Relaxed structures: Fe2Pt3Ni

Films of Fe2Pt3Ni were cut with (110) or (101) faces. Each has the bulk's composition, and bare surfaces. Indices refer to the conventional cell of the ordered crystal (P4/mmm). On the tetragonal axes of the simpler crystal in which Fe and Ni aren't told apart, (110) is of the type {110} and (101) is of the type {301}. The in-plane lattice was held at the bulk's, and all atoms relaxed.

Fe2Pt3Ni (P4/mmm), spin-polarized, relaxed in PBEsol:
{"group": "P4/mmm", "cell": {"a": 2.679, "c": 11.041}, "sites": [["Fe", "2g", 0, 0, 0.3313], ["Ni", "1a", 0, 0, 0], ["Pt", "1d", 0.5, 0.5, 0.5], ["Pt", "2h", 0.5, 0.5, 0.1652]]}

The (110) surface of Fe2Pt3Ni (P4/mmm), 7.6 Å film, spin-polarized, relaxed in PBEsol:
24
Lattice="11.0379 0 0 0 3.7886 0 0 0 18.6846" pbc="T T F"
Pt 1.798 0 6.544
Pt 5.519 0 6.507
Pt 9.24 0 6.544
Ni 0 1.894 6.629
Fe 3.633 1.894 6.555
Fe 7.404 1.894 6.555
Ni 0 0 8.397
Fe 3.673 0 8.36
Fe 7.365 0 8.36
Pt 1.844 1.894 8.403
Pt 5.519 1.894 8.387
Pt 9.194 1.894 8.403
Pt 1.844 0 10.281
Pt 5.519 0 10.298
Pt 9.194 0 10.281
Ni 0 1.894 10.288
Fe 3.673 1.894 10.325
Fe 7.365 1.894 10.325
Ni 0 0 12.055
Fe 3.633 0 12.13
Fe 7.404 0 12.13
Pt 1.798 1.894 12.141
Pt 9.24 1.894 12.141
Pt 5.519 1.894 12.178

The (101) surface of Fe2Pt3Ni (P4/mmm), 10.4 Å film, spin-polarized, relaxed in PBEsol:
24
Lattice="11.3583 0 0 0 2.6789 0 0 0 22.5564" pbc="T T F"
Pt 1.379 1.339 6.601
Fe 7.132 0 6.694
Pt 5.064 1.339 7.333
Ni 10.751 0 7.497
Fe 2.931 0 8.136
Pt 8.704 1.339 8.162
Fe 6.51 0 9.065
Pt 0.886 1.339 9.212
Pt 4.331 1.339 9.947
Ni 10.106 0 9.995
Pt 8.003 1.339 10.792
Fe 2.299 0 10.951
Fe 5.9 0 11.605
Pt 0.196 1.339 11.765
Ni 9.452 0 12.561
Pt 3.868 1.339 12.61
Pt 7.313 1.339 13.345
Fe 1.69 0 13.491
Fe 5.268 0 14.42
Pt 10.853 1.339 14.395
Ni 8.807 0 15.059
Pt 3.136 1.339 15.223
Fe 1.067 0 15.862
Pt 6.82 1.339 15.955

The (101) surface of Fe2Pt3Ni (P4/mmm), 10.4 Å film, spin-polarized, relaxed in r2SCAN:
24
Lattice="11.4114 0 0 0 2.7183 0 0 0 22.5564" pbc="T T F"
Pt 1.424 1.359 6.528
Fe 7.221 0 6.659
Pt 5.126 1.359 7.279
Ni 10.844 0 7.41
Fe 2.983 0 8.069
Pt 8.8 1.359 8.143
Fe 6.57 0 9.013
Pt 0.918 1.359 9.17
Pt 4.353 1.359 9.918
Ni 10.168 0 9.966
Pt 8.049 1.359 10.803
Fe 2.318 0 10.942
Fe 5.92 0 11.614
Pt 0.189 1.359 11.754
Ni 9.481 0 12.59
Pt 3.885 1.359 12.638
Pt 7.319 1.359 13.386
Fe 1.668 0 13.543
Pt 10.849 1.359 14.414
Fe 5.255 0 14.488
Ni 8.805 0 15.147
Pt 3.112 1.359 15.277
Fe 1.017 0 15.897
Pt 6.813 1.359 16.029
